Magnetic moments of RbKCo2F6 (P4/mmm)

The starting structure is that of KMnF3 (P21/m), with Mn replaced by Co, and the K on one of its sites replaced by Rb.

VASP relaxed the atoms and the lattice in PBE+U, with PBE PAW potentials (F, K_sv, Co, Rb_sv), a 520 eV cutoff, Gaussian smearing of 0.05 eV, U = 3.32 eV on Co d and 4×3×4 k-points along the computed cell's own vectors. r2SCAN was run once at that geometry, with no U, from the same starting spins. The spins are collinear and spin–orbit coupling is left out, so no moment has an orbital part. An atom's moment is the part within a sphere round it, so the atoms' moments needn't add up to the cell's. In a test, such moments on V to Ni lay typically 0.2 to 0.4 μB from measured ordered moments. In a test, a search of spin orders like the one below ended with antiparallel spins for three in four known antiferromagnets, and with parallel ones for seven in eight ferromagnets.

Computing times, on virtual CPUs of a shared server
Method | k-points | Work | Runs | Total CPU time
PBE+U (VASP) | 4×3×4 | 1 cell of 20 atoms, relaxed | 6 | 1.8 h
r2SCAN (VASP) | 4×3×4 | 1 cell of 20 atoms, fixed geometry | 1 | 48 min
A total includes any relaxation, mostly from another method's geometry, and further runs for band edges, spin states, other properties or references, whose cells and meshes can differ.

The PBE+U formation energy is against the pure elements, each relaxed by the same method but with no U on Co. It includes the fitted corrections of Wang et al. (2021) that the Materials Project uses: −0.462 eV for each F and −1.638 eV for each Co. In a test on known compounds, such values lay typically 0.05 eV per atom from measured enthalpies, and over 0.18 in one case of ten. It doesn't show whether the crystal is stable against other compounds.

Property | Method and value
Net spin moment of the 20-atom cell | PBE+U gives 0.00 μB, r2SCAN gives 0.00 μB
Formation energy | PBE+U gives −2.664 eV/atom
Volume | PBE+U gives 14.28 Å³ per atom

In PBE+U the state given has antiparallel spins that cancel, and a gap at the computed k-points. Its spins started with sizes of 4 μB on Co. The crystal was first relaxed from a start with parallel spins, and two other patterns of signs were then tried at that geometry. The lower lay 44 meV per atom of Co below the first state, so it was relaxed in its turn and is the one given. The first had parallel spins, with a net moment of 12.00 μB for this cell. An order that wasn't tried may lie lower. The relaxation kept the symmetry of the atoms and their starting spins. Any distortions of under 0.02 Å were then averaged out. The crystal started in the space group P21/m and ended in P4/mmm. That change may belong to this one state at 0 K, and need not be seen in a sample.

The crystal is tetragonal (P4/mmm). Its 20-atom cell in JSON:
{"lattice_angstrom": [[5.8773, 0.0, 0.0014], [0.0, 8.2678, 0.0], [-0.0014, 0.0, 5.8773]], "species": ["F", "F", "F", "F", "F", "F", "F", "F", "F", "F", "F", "F", "K", "K", "Co", "Co", "Co", "Co", "Rb", "Rb"], "fractional": [[0.0, 0.25, 0.0], [0.0, 0.75, 0.0], [0.5, 0.25, 0.5], [0.5, 0.75, 0.5], [0.7526, 0.0, 0.7474], [0.2474, 0.0, 0.2526], [0.2474, 0.5, 0.2526], [0.7526, 0.5, 0.7474], [0.2474, 0.0, 0.7474], [0.7526, 0.0, 0.2526], [0.7526, 0.5, 0.2526], [0.2474, 0.5, 0.7474], [0.0, 0.25, 0.5], [0.0, 0.75, 0.5], [0.0, 0.0, 0.0], [0.0, 0.5, 0.0], [0.5, 0.0, 0.5], [0.5, 0.5, 0.5], [0.5, 0.25, 0.0], [0.5, 0.75, 0.0]]}

Spin moments in μB, in the same order of atoms:
PBE+U: 0.00 0.00 0.00 0.00 0.00 0.00 0.00 0.00 0.00 0.00 0.00 0.00 0.00 0.00 2.77 −2.77 −2.77 2.77 0.00 0.00
r2SCAN: 0.00 0.00 0.00 0.00 0.00 0.00 0.00 0.00 0.00 0.00 0.00 0.00 0.00 0.00 2.73 −2.73 −2.73 2.73 0.00 0.00